Relaxed structures: BaMgIn3

A uniaxial stress strained BaMgIn3 along [100]. Positive strain is tensile. The atoms and the rest of the lattice relaxed, so that the only stress is the imposed one.

BaMgIn3 (I-4m2), relaxed in BEEF-vdW (VASP):
{"group": "I-4m2", "cell": {"a": 4.904, "c": 12.875}, "sites": [["Ba", "2a", 0, 0, 0], ["In", "2d", 0, 0.5, 0.75], ["In", "4e", 0, 0, 0.3864], ["Mg", "2c", 0, 0.5, 0.25]]}

BaMgIn3 (I-4m2), relaxed in AM05 (VASP):
{"group": "I-4m2", "cell": {"a": 4.792, "c": 12.514}, "sites": [["Ba", "2a", 0, 0, 0], ["In", "2d", 0, 0.5, 0.75], ["In", "4e", 0, 0, 0.3867], ["Mg", "2c", 0, 0.5, 0.25]]}

BaMgIn3 (I-4m2), -1.5% uniaxial strain along [100], relaxed in r2SCAN (VASP):
{"group": "Imm2", "cell": {"a": 4.765, "b": 4.849, "c": 12.645}, "sites": [["Ba", "2a", 0, 0, 0.9995], ["In", "2a", 0, 0, 0.3866], ["In", "2a", 0, 0, 0.6141], ["In", "2b", 0, 0.5, 0.251], ["Mg", "2b", 0, 0.5, 0.7489]]}

BaMgIn3 (I-4m2), -1.5% uniaxial strain along [100], relaxed in PBEsol (GPAW):
{"group": "Imm2", "cell": {"a": 4.7, "b": 4.787, "c": 12.493}, "sites": [["Ba", "2a", 0, 0, 0.9995], ["In", "2a", 0, 0, 0.3872], ["In", "2a", 0, 0, 0.6134], ["In", "2b", 0, 0.5, 0.2512], ["Mg", "2b", 0, 0.5, 0.7487]]}

BaMgIn3 (I-4m2), -1.5% uniaxial strain along [100], relaxed in BEEF-vdW (VASP):
{"group": "Imm2", "cell": {"a": 4.83, "b": 4.919, "c": 12.926}, "sites": [["Ba", "2b", 0, 0.5, 0.9995], ["In", "2a", 0, 0, 0.2513], ["In", "2b", 0, 0.5, 0.387], ["In", "2b", 0, 0.5, 0.6136], ["Mg", "2a", 0, 0, 0.7486]]}

BaMgIn3 (I-4m2), -0.75% uniaxial strain along [100], relaxed in r2SCAN (VASP):
{"group": "Imm2", "cell": {"a": 4.801, "b": 4.842, "c": 12.621}, "sites": [["Ba", "2b", 0, 0.5, 0.9998], ["In", "2a", 0, 0, 0.2504], ["In", "2b", 0, 0.5, 0.3863], ["In", "2b", 0, 0.5, 0.614], ["Mg", "2a", 0, 0, 0.7495]]}

BaMgIn3 (I-4m2), -0.75% uniaxial strain along [100], relaxed in PBEsol (GPAW):
{"group": "Imm2", "cell": {"a": 4.736, "b": 4.779, "c": 12.468}, "sites": [["Ba", "2b", 0, 0.5, 0.9997], ["In", "2a", 0, 0, 0.2506], ["In", "2b", 0, 0.5, 0.3869], ["In", "2b", 0, 0.5, 0.6134], ["Mg", "2a", 0, 0, 0.7493]]}

BaMgIn3 (I-4m2), -0.75% uniaxial strain along [100], relaxed in BEEF-vdW (VASP):
{"group": "Imm2", "cell": {"a": 4.867, "b": 4.912, "c": 12.9}, "sites": [["Ba", "2a", 0, 0, 0.9997], ["In", "2a", 0, 0, 0.3868], ["In", "2a", 0, 0, 0.6136], ["In", "2b", 0, 0.5, 0.2506], ["Mg", "2b", 0, 0.5, 0.7493]]}

BaMgIn3 (I-4m2), +0.75% uniaxial strain along [100], relaxed in r2SCAN (VASP):
{"group": "Imm2", "cell": {"a": 4.827, "b": 4.874, "c": 12.575}, "sites": [["Ba", "2a", 0, 0, 0.9997], ["In", "2a", 0, 0, 0.386], ["In", "2a", 0, 0, 0.6144], ["In", "2b", 0, 0.5, 0.2505], ["Mg", "2b", 0, 0.5, 0.7494]]}

BaMgIn3 (I-4m2), +0.75% uniaxial strain along [100], relaxed in PBEsol (GPAW):
{"group": "Imm2", "cell": {"a": 4.764, "b": 4.807, "c": 12.417}, "sites": [["Ba", "2b", 0, 0.5, 0.9997], ["In", "2a", 0, 0, 0.2506], ["In", "2b", 0, 0.5, 0.3866], ["In", "2b", 0, 0.5, 0.6137], ["Mg", "2a", 0, 0, 0.7494]]}

BaMgIn3 (I-4m2), +0.75% uniaxial strain along [100], relaxed in BEEF-vdW (VASP):
{"group": "Imm2", "cell": {"a": 4.896, "b": 4.94, "c": 12.851}, "sites": [["Ba", "2a", 0, 0, 0.9997], ["In", "2a", 0, 0, 0.3865], ["In", "2a", 0, 0, 0.6139], ["In", "2b", 0, 0.5, 0.2506], ["Mg", "2b", 0, 0.5, 0.7493]]}

BaMgIn3 (I-4m2), +1.5% uniaxial strain along [100], relaxed in r2SCAN (VASP):
{"group": "Imm2", "cell": {"a": 4.821, "b": 4.91, "c": 12.551}, "sites": [["Ba", "2a", 0, 0, 0.9994], ["In", "2a", 0, 0, 0.386], ["In", "2a", 0, 0, 0.6147], ["In", "2b", 0, 0.5, 0.251], ["Mg", "2b", 0, 0.5, 0.7489]]}

BaMgIn3 (I-4m2), +1.5% uniaxial strain along [100], relaxed in PBEsol (GPAW):
{"group": "Imm2", "cell": {"a": 4.757, "b": 4.843, "c": 12.391}, "sites": [["Ba", "2a", 0, 0, 0.9994], ["In", "2a", 0, 0, 0.3866], ["In", "2a", 0, 0, 0.6141], ["In", "2b", 0, 0.5, 0.2511], ["Mg", "2b", 0, 0.5, 0.7487]]}

BaMgIn3 (I-4m2), +1.5% uniaxial strain along [100], relaxed in BEEF-vdW (VASP):
{"group": "Imm2", "cell": {"a": 4.89, "b": 4.977, "c": 12.826}, "sites": [["Ba", "2b", 0, 0.5, 0.9994], ["In", "2a", 0, 0, 0.2512], ["In", "2b", 0, 0.5, 0.3865], ["In", "2b", 0, 0.5, 0.6142], ["Mg", "2a", 0, 0, 0.7487]]}

BaMgIn3 (I-4m2), +1.5% uniaxial strain along [100], relaxed in AM05 (VASP):
{"group": "Imm2", "cell": {"a": 4.779, "b": 4.864, "c": 12.462}, "sites": [["Ba", "2b", 0, 0.5, 0.9993], ["In", "2a", 0, 0, 0.2511], ["In", "2b", 0, 0.5, 0.3867], ["In", "2b", 0, 0.5, 0.614], ["Mg", "2a", 0, 0, 0.7488]]}

BaMgIn3 (I-4m2), +1.5% uniaxial strain along [100], other dimensions held, relaxed in r2SCAN (VASP):
{"group": "Imm2", "cell": {"a": 4.838, "b": 4.91, "c": 12.622}, "sites": [["Ba", "2b", 0, 0.5, 0.9995], ["In", "2a", 0, 0, 0.2508], ["In", "2b", 0, 0.5, 0.3861], ["In", "2b", 0, 0.5, 0.6145], ["Mg", "2a", 0, 0, 0.7491]]}

BaMgIn3 (I-4m2), +1.5% uniaxial strain along [100], other dimensions held, relaxed in PBEsol (GPAW):
{"group": "Imm2", "cell": {"a": 4.771, "b": 4.843, "c": 12.443}, "sites": [["Ba", "2a", 0, 0, 0.9995], ["In", "2a", 0, 0, 0.3866], ["In", "2a", 0, 0, 0.614], ["In", "2b", 0, 0.5, 0.2509], ["Mg", "2b", 0, 0.5, 0.749]]}

BaMgIn3 (I-4m2), +1.5% uniaxial strain along [100], other dimensions held, relaxed in BEEF-vdW (VASP):
{"group": "Imm2", "cell": {"a": 4.904, "b": 4.977, "c": 12.875}, "sites": [["Ba", "2a", 0, 0, 0.9995], ["In", "2a", 0, 0, 0.3864], ["In", "2a", 0, 0, 0.6142], ["In", "2b", 0, 0.5, 0.251], ["Mg", "2b", 0, 0.5, 0.749]]}
